Relaxed structures: SiSe2

In SiSe2, every Si atom was replaced by C, Ge or Sn. Each began in the structure of SiSe2, and the atoms and the lattice relaxed within its symmetry.

SiSe2 (C2221), relaxed in r2SCAN-L (VASP):
{"group": "C222_1", "cell": {"a": 5.681, "b": 11.331, "c": 10.678}, "sites": [["Se", "4a", 0.1394, 0.5, 0], ["Se", "4b", 0, 0.0802, 0.75], ["Se", "8c", 0.1297, 0.1852, 0.0993], ["Si", "8c", 0.13, 0.1574, 0.5625]]}

SiSe2 (C2221), relaxed in PBEsol+D3(BJ) (SIESTA) (doubtful: it relaxed to a cell whose proportions differ from the given one's by over 8%):
{"group": "C222_1", "cell": {"a": 5.242, "b": 11.448, "c": 10.626}, "sites": [["Se", "4a", 0.0858, 0.5, 0], ["Se", "4b", 0, 0.0717, 0.75], ["Se", "8c", 0.1023, 0.1861, 0.1077], ["Si", "8c", 0.1535, 0.1528, 0.5649]]}

CSe2 (C2221), relaxed in r2SCAN (our DFT code):
{"group": "C222_1", "cell": {"a": 5.156, "b": 9.979, "c": 9.789}, "sites": [["C", "8c", 0.108, 0.1616, 0.5548], ["Se", "4a", 0.1861, 0.5, 0], ["Se", "4b", 0, 0.0897, 0.75], ["Se", "8c", 0.1376, 0.1975, 0.0944]]}

CSe2 (C2221), relaxed in PBEsol (our DFT code):
{"group": "C222_1", "cell": {"a": 5.042, "b": 9.915, "c": 9.693}, "sites": [["C", "8c", 0.1104, 0.1602, 0.5546], ["Se", "4a", 0.1743, 0.5, 0], ["Se", "4b", 0, 0.0864, 0.75], ["Se", "8c", 0.1361, 0.1961, 0.0969]]}

CSe2 (C2221), relaxed in r2SCAN+D3(BJ) (our DFT code):
{"group": "C222_1", "cell": {"a": 5.062, "b": 9.964, "c": 9.737}, "sites": [["C", "8c", 0.1131, 0.1606, 0.555], ["Se", "4a", 0.1747, 0.5, 0], ["Se", "4b", 0, 0.0884, 0.75], ["Se", "8c", 0.1331, 0.1969, 0.0957]]}

CSe2 (C2221), relaxed in r2SCAN-L (VASP):
{"group": "C222_1", "cell": {"a": 5.153, "b": 10.019, "c": 9.826}, "sites": [["C", "8c", 0.1107, 0.1613, 0.5549], ["Se", "4a", 0.1807, 0.5, 0], ["Se", "4b", 0, 0.0898, 0.75], ["Se", "8c", 0.1357, 0.1966, 0.0946]]}

CSe2 (C2221), relaxed in PBEsol+D3(BJ) (SIESTA) (doubtful: it relaxed to a cell whose proportions differ from the given one's by over 8%):
{"group": "C222_1", "cell": {"a": 4.764, "b": 10.175, "c": 9.739}, "sites": [["C", "8c", 0.1472, 0.1565, 0.5608], ["Se", "4a", 0.1154, 0.5, 0], ["Se", "4b", 0, 0.0819, 0.75], ["Se", "8c", 0.0912, 0.1967, 0.101]]}

GeSe2 (C2221), unstable to distortion according to a learned potential, relaxed in r2SCAN (our DFT code) (doubtful: two programs disagree under PBEsol):
{"group": "C222_1", "cell": {"a": 5.786, "b": 11.644, "c": 10.976}, "sites": [["Ge", "8c", 0.1342, 0.1565, 0.5634], ["Se", "4a", 0.1272, 0.5, 0], ["Se", "4b", 0, 0.0743, 0.75], ["Se", "8c", 0.128, 0.1828, 0.1012]]}

GeSe2 (C2221), unstable to distortion according to a learned potential, relaxed in PBEsol (our DFT code) (doubtful: two programs disagree under PBEsol):
{"group": "C222_1", "cell": {"a": 5.679, "b": 11.547, "c": 10.861}, "sites": [["Ge", "8c", 0.1388, 0.155, 0.5631], ["Se", "4a", 0.1093, 0.5, 0], ["Se", "4b", 0, 0.0684, 0.75], ["Se", "8c", 0.1314, 0.1781, 0.1034]]}

GeSe2 (C2221), unstable to distortion according to a learned potential, relaxed in r2SCAN+D3(BJ) (our DFT code):
{"group": "C222_1", "cell": {"a": 5.575, "b": 11.69, "c": 10.917}, "sites": [["Ge", "8c", 0.1458, 0.1545, 0.5646], ["Se", "4a", 0.1049, 0.5, 0], ["Se", "4b", 0, 0.0718, 0.75], ["Se", "8c", 0.1124, 0.1849, 0.1049]]}

GeSe2 (C2221), unstable to distortion according to a learned potential, relaxed in r2SCAN-L (VASP):
{"group": "C222_1", "cell": {"a": 5.719, "b": 11.707, "c": 11.039}, "sites": [["Ge", "8c", 0.1399, 0.1556, 0.5648], ["Se", "4a", 0.1162, 0.5, 0], ["Se", "4b", 0, 0.072, 0.75], ["Se", "8c", 0.1181, 0.1838, 0.1032]]}

GeSe2 (C2221), unstable to distortion according to a learned potential, relaxed in PBEsol+D3(BJ) (SIESTA) (doubtful: it relaxed to a cell whose proportions differ from the given one's by over 8%):
{"group": "C222_1", "cell": {"a": 4.917, "b": 11.951, "c": 11.034}, "sites": [["Ge", "8c", 0.2038, 0.1498, 0.5736], ["Se", "4a", 0.0054, 0.5, 0], ["Se", "4b", 0, 0.0612, 0.75], ["Se", "8c", 0.0186, 0.19, 0.1169]]}

SnSe2 (C2221), unstable to distortion according to a learned potential, relaxed in r2SCAN (our DFT code):
{"group": "C222_1", "cell": {"a": 6.04, "b": 12.408, "c": 11.487}, "sites": [["Se", "4a", 0.1009, 0.5, 0], ["Se", "4b", 0, 0.0667, 0.75], ["Se", "8c", 0.1317, 0.1769, 0.1039], ["Sn", "8c", 0.1447, 0.1542, 0.5635]]}

SnSe2 (C2221), unstable to distortion according to a learned potential, relaxed in PBEsol (our DFT code):
{"group": "C222_1", "cell": {"a": 6.026, "b": 12.198, "c": 11.175}, "sites": [["Se", "4a", 0.0887, 0.5, 0], ["Se", "4b", 0, 0.0589, 0.75], ["Se", "8c", 0.1568, 0.167, 0.103], ["Sn", "8c", 0.1435, 0.1534, 0.5604]]}

SnSe2 (C2221), unstable to distortion according to a learned potential, relaxed in r2SCAN+D3(BJ) (our DFT code) (doubtful: it relaxed to a cell whose proportions differ from the given one's by over 8%):
{"group": "C222_1", "cell": {"a": 5.548, "b": 12.592, "c": 11.557}, "sites": [["Se", "4a", 0.0513, 0.5, 0], ["Se", "4b", 0, 0.0626, 0.75], ["Se", "8c", 0.0755, 0.1858, 0.1123], ["Sn", "8c", 0.1747, 0.1506, 0.5691]]}

GeSe2 (C2221), held on the lattice of SiSe2, relaxed in r2SCAN (our DFT code):
{"group": "C222_1", "cell": {"a": 5.713, "b": 11.314, "c": 10.669}, "sites": [["Ge", "8c", 0.1393, 0.1563, 0.5611], ["Se", "4a", 0.1091, 0.5, 0], ["Se", "4b", 0, 0.0721, 0.75], ["Se", "8c", 0.1334, 0.1768, 0.104]]}

GeSe2 (C2221), held on the lattice of SiSe2, relaxed in PBEsol (our DFT code):
{"group": "C222_1", "cell": {"a": 5.613, "b": 11.238, "c": 10.61}, "sites": [["Ge", "8c", 0.1418, 0.1547, 0.5603], ["Se", "4a", 0.0934, 0.5, 0], ["Se", "4b", 0, 0.0665, 0.75], ["Se", "8c", 0.1389, 0.1724, 0.106]]}

GeSe2 (C2221), held on the lattice of SiSe2, relaxed in r2SCAN+D3(BJ) (our DFT code):
{"group": "C222_1", "cell": {"a": 5.58, "b": 11.309, "c": 10.588}, "sites": [["Ge", "8c", 0.1456, 0.1549, 0.5612], ["Se", "4a", 0.0949, 0.5, 0], ["Se", "4b", 0, 0.0703, 0.75], ["Se", "8c", 0.1274, 0.1776, 0.1066]]}

GeSe2 (C2221), held on the lattice of SiSe2, relaxed in r2SCAN-L (VASP):
{"group": "C222_1", "cell": {"a": 5.681, "b": 11.331, "c": 10.678}, "sites": [["Ge", "8c", 0.1412, 0.1558, 0.5603], ["Se", "4a", 0.1014, 0.5, 0], ["Se", "4b", 0, 0.0708, 0.75], ["Se", "8c", 0.1335, 0.1759, 0.1058]]}
